Crystal record: Sb5AsP6 (P31m)

Sb5AsP6 was built from AsP (P-3m1) by replacing 83.3% of the As by Sb in an ordered pattern.

How was it computed?
Structure relaxed by r2SCAN+D3(BJ) in a DFT program. Relaxed separately: the hybrid HSE06+D3(BJ) and rVV10.

Computing times, on virtual CPUs of a shared Intel Xeon server
Method | k-points | One run
r2SCAN+D3(BJ) | 6×6×4 | 2.7 min on 1 CPU
rVV10 | 6×6×4 | 2.2 min on 1 CPU
r2SCAN+D4 | 6×6×4 | 2.5 min on 1 CPU
HSE06+D3(BJ) | 6×6×4 | 3.8 min on 8 CPUs
One run is the wall time to compute the 12-atom cell from scratch, at fixed geometry with those k-points, plus any analysis of its bands, orbitals and charges, which differs between methods.

The formation energy's elemental references include orthorhombic P. HSE06+D3(BJ): In tests on layered crystals, this functional made a layer's own lattice about 1% too small, and put the layers about 3% too close. HSE06+D3(BJ) tends to make a metal's bands too wide and its moments too large, so a GGA is often nearer to measurement. The density of states is a broadened average over interpolated bands, and can be 20% or more from the value at the Fermi level itself.

Where are the atoms?
Trigonal, P31m (No. 157), with a = 6.359 Å, c = 9.183 Å
P 3c (0, 0.3157, 0.337), 2b (1/3, 2/3, 0.661), 1a (0, 0, 0.657)
Sb 3c (0, 0.3315, 0.815), 2b (1/3, 2/3, 0.185)
As 1a (0, 0, 0.197)

What does the calculation predict?
Property | r2SCAN+D3(BJ) | HSE06+D3(BJ) | rVV10
Formation energy (eV/atom) | 0.143 | 0.178 | 0.135
Volume per atom (Å³) | 26.80 | 23.55 | 27.67
Bulk modulus (GPa) | n/a | n/a | 25
Density of states within 0.4 eV of E_F (states/eV per atom) | 0.15 | 0.14 | 0.18
Shear modulus (GPa) | n/a | n/a | 15

It has no band gap in r2SCAN+D3(BJ), and the states at the Fermi level are mainly P p and Sb p. It has none in HSE06+D3(BJ) either.

What is known of its stability?
At 0 K, r2SCAN+D3(BJ) finds no imaginary vibration at the zone centre. In r2SCAN+D3(BJ) it is unstable against its elements.